Relaxed structures: Mn5Si

One point defect at a time was put into Mn5Si: Si-on-Mn antisite (next to 9 Mn and 3 Si); Mn vacancy (next to 10 Mn and 2 Si); Si-on-Mn antisite (next to 10 Mn and 2 Si). The perfect cell has 36 atoms. Its lattice was held, and the atoms relaxed.

Mn5Si (P-62m), relaxed in r2SCAN:
{"group": "P-62m", "cell": {"a": 4.242, "c": 4.068}, "sites": [["Mn", "2c", "1/3", "2/3", 0], ["Mn", "3g", 0, 0.3202, 0.5], ["Si", "1a", 0, 0, 0]]}

A neutral Si-on-Mn antisite (next to 9 Mn and 3 Si) in Mn5Si (P-62m), 36-atom cell, spin-polarized, relaxed in r2SCAN (doubtful):
{"group": "P-6", "cell": {"a": 7.348, "c": 8.135}, "sites": [["Mn", "1b", 0, 0, 0.5], ["Mn", "1c", "1/3", "2/3", 0], ["Mn", "1d", "1/3", "2/3", 0.5], ["Mn", "1e", "2/3", "1/3", 0], ["Mn", "1f", "2/3", "1/3", 0.5], ["Mn", "3j", 0.3305, 0.3241, 0], ["Mn", "3k", 0.0033, 0.6754, 0.5], ["Mn", "6l", 0.2165, 0.4442, 0.2494], ["Mn", "6l", 0.2233, 0.1066, 0.2428], ["Mn", "6l", 0.5527, 0.4426, 0.2533], ["Si", "1a", 0, 0, 0], ["Si", "3j", 0.004, 0.3485, 0], ["Si", "3k", 0.3399, 0.0047, 0.5]]}

A neutral Si-on-Mn antisite (next to 9 Mn and 3 Si) in Mn5Si (P-62m), 36-atom cell, spin-polarized, relaxed in PBEsol:
{"group": "P-6", "cell": {"a": 7.336, "c": 8.099}, "sites": [["Mn", "1b", 0, 0, 0.5], ["Mn", "1c", "1/3", "2/3", 0], ["Mn", "1d", "1/3", "2/3", 0.5], ["Mn", "1e", "2/3", "1/3", 0], ["Mn", "1f", "2/3", "1/3", 0.5], ["Mn", "3j", 0.3284, 0.327, 0], ["Mn", "3k", 0.3336, 0.3317, 0.5], ["Mn", "6l", 0.2151, 0.4417, 0.25], ["Mn", "6l", 0.2286, 0.1094, 0.2487], ["Mn", "6l", 0.5512, 0.109, 0.2514], ["Si", "1a", 0, 0, 0], ["Si", "3j", 0.3458, 0, 0], ["Si", "3k", 0.0002, 0.3334, 0.5]]}

A neutral Mn vacancy (next to 10 Mn and 2 Si) in Mn5Si (P-62m), 36-atom cell, relaxed in r2SCAN:
{"group": "Amm2", "cell": {"a": 8.135, "b": 7.348, "c": 12.727}, "sites": [["Mn", "2a", 0, 0, 0.1053], ["Mn", "2a", 0, 0, 0.441], ["Mn", "2a", 0, 0, 0.7739], ["Mn", "2b", 0.5, 0, 0.4433], ["Mn", "2b", 0.5, 0, 0.7672], ["Mn", "4d", 0, 0.1575, 0.9465], ["Mn", "4d", 0, 0.1602, 0.2796], ["Mn", "4d", 0, 0.1615, 0.613], ["Mn", "4e", 0.5, 0.151, 0.9417], ["Mn", "4e", 0.5, 0.1526, 0.2762], ["Mn", "4e", 0.5, 0.167, 0.6151], ["Mn", "8f", 0.249, 0.1639, 0.1675], ["Mn", "8f", 0.2494, 0.1664, 0.833], ["Mn", "8f", 0.2509, 0.1695, 0.5019], ["Si", "4c", 0.249, 0, 0.6657], ["Si", "4c", 0.2503, 0, 0.3357], ["Si", "4c", 0.2581, 0, 0.0028]]}

A neutral Mn vacancy (next to 10 Mn and 2 Si) in Mn5Si (P-62m), 36-atom cell, relaxed in PBEsol:
{"group": "Amm2", "cell": {"a": 8.099, "b": 7.336, "c": 12.706}, "sites": [["Mn", "2a", 0, 0, 0.1055], ["Mn", "2a", 0, 0, 0.4412], ["Mn", "2a", 0, 0, 0.7747], ["Mn", "2b", 0.5, 0, 0.4431], ["Mn", "2b", 0.5, 0, 0.7694], ["Mn", "4d", 0, 0.1583, 0.9462], ["Mn", "4d", 0, 0.1611, 0.279], ["Mn", "4d", 0, 0.1619, 0.6125], ["Mn", "4e", 0.5, 0.1536, 0.9423], ["Mn", "4e", 0.5, 0.1554, 0.2765], ["Mn", "4e", 0.5, 0.1659, 0.6146], ["Mn", "8f", 0.2491, 0.1642, 0.1674], ["Mn", "8f", 0.2495, 0.1666, 0.8331], ["Mn", "8f", 0.2512, 0.1693, 0.5016], ["Si", "4c", 0.2488, 0, 0.666], ["Si", "4c", 0.2505, 0, 0.3353], ["Si", "4c", 0.2586, 0, 0.0029]]}

A neutral Si-on-Mn antisite (next to 10 Mn and 2 Si) in Mn5Si (P-62m), 36-atom cell, relaxed in r2SCAN:
{"group": "Amm2", "cell": {"a": 8.135, "b": 7.348, "c": 12.727}, "sites": [["Mn", "2a", 0, 0, 0.1044], ["Mn", "2a", 0, 0, 0.4393], ["Mn", "2a", 0, 0, 0.7712], ["Mn", "2b", 0.5, 0, 0.4418], ["Mn", "2b", 0.5, 0, 0.7707], ["Mn", "4d", 0, 0.1583, 0.9447], ["Mn", "4d", 0, 0.1596, 0.2783], ["Mn", "4d", 0, 0.1607, 0.6117], ["Mn", "4e", 0.5, 0.1547, 0.9475], ["Mn", "4e", 0.5, 0.1626, 0.6138], ["Mn", "4e", 0.5, 0.1669, 0.2878], ["Mn", "8f", 0.2444, 0.1635, 0.1659], ["Mn", "8f", 0.2485, 0.1678, 0.4996], ["Mn", "8f", 0.2493, 0.1662, 0.8317], ["Si", "2b", 0.5, 0, 0.1222], ["Si", "4c", 0.2508, 0, 0.6649], ["Si", "4c", 0.2509, 0, 0.3344], ["Si", "4c", 0.2514, 0, 0.9977]]}

A neutral Si-on-Mn antisite (next to 10 Mn and 2 Si) in Mn5Si (P-62m), 36-atom cell, relaxed in PBEsol:
{"group": "Amm2", "cell": {"a": 8.099, "b": 7.336, "c": 12.706}, "sites": [["Mn", "2a", 0, 0, 0.1045], ["Mn", "2a", 0, 0, 0.4399], ["Mn", "2a", 0, 0, 0.7721], ["Mn", "2b", 0.5, 0, 0.4428], ["Mn", "2b", 0.5, 0, 0.7721], ["Mn", "4d", 0, 0.1597, 0.9442], ["Mn", "4d", 0, 0.1603, 0.2778], ["Mn", "4d", 0, 0.1614, 0.6114], ["Mn", "4e", 0.5, 0.1567, 0.9475], ["Mn", "4e", 0.5, 0.1628, 0.6139], ["Mn", "4e", 0.5, 0.1673, 0.2875], ["Mn", "8f", 0.2446, 0.1641, 0.1659], ["Mn", "8f", 0.2489, 0.1676, 0.4995], ["Mn", "8f", 0.2493, 0.1663, 0.8317], ["Si", "2b", 0.5, 0, 0.1223], ["Si", "4c", 0.2506, 0, 0.6651], ["Si", "4c", 0.2507, 0, 0.3342], ["Si", "4c", 0.2508, 0, 0.9973]]}
